Relaxed structures: SrTiO3

A uniaxial stress strained SrTiO3 along [001]. Positive strain is tensile. The atoms and the rest of the lattice relaxed, so that the only stress is the imposed one.

SrTiO3 (I4/mcm), -1.5% uniaxial strain along [001], relaxed in PBEsol (VASP):
{"group": "I4/mcm", "cell": {"a": 5.52, "c": 7.699}, "sites": [["O", "4a", 0, 0, 0.25], ["O", "8h", 0.2323, 0.2677, 0], ["Sr", "4b", 0, 0.5, 0.25], ["Ti", "4c", 0, 0, 0]]}

SrTiO3 (I4/mcm), +1.5% uniaxial strain along [001], relaxed in PBEsol (VASP):
{"group": "I4/mcm", "cell": {"a": 5.473, "c": 7.933}, "sites": [["O", "4a", 0, 0, 0.25], ["O", "8h", 0.2223, 0.2777, 0], ["Sr", "4b", 0, 0.5, 0.25], ["Ti", "4c", 0, 0, 0]]}

SrTiO3 (I4/mcm), +3% uniaxial strain along [001], relaxed in PBEsol (VASP):
{"group": "I4/mcm", "cell": {"a": 5.45, "c": 8.05}, "sites": [["O", "4a", 0, 0, 0.25], ["O", "8h", 0.2186, 0.2814, 0], ["Sr", "4b", 0, 0.5, 0.25], ["Ti", "4c", 0, 0, 0]]}

SrTiO3 (I4/mcm), +3% uniaxial strain along [001], other dimensions held, relaxed in PBEsol (VASP):
{"group": "I4/mcm", "cell": {"a": 5.496, "c": 8.05}, "sites": [["O", "4a", 0, 0, 0.25], ["O", "8h", 0.2227, 0.2773, 0], ["Sr", "4b", 0, 0.5, 0.25], ["Ti", "4c", 0, 0, 0]]}
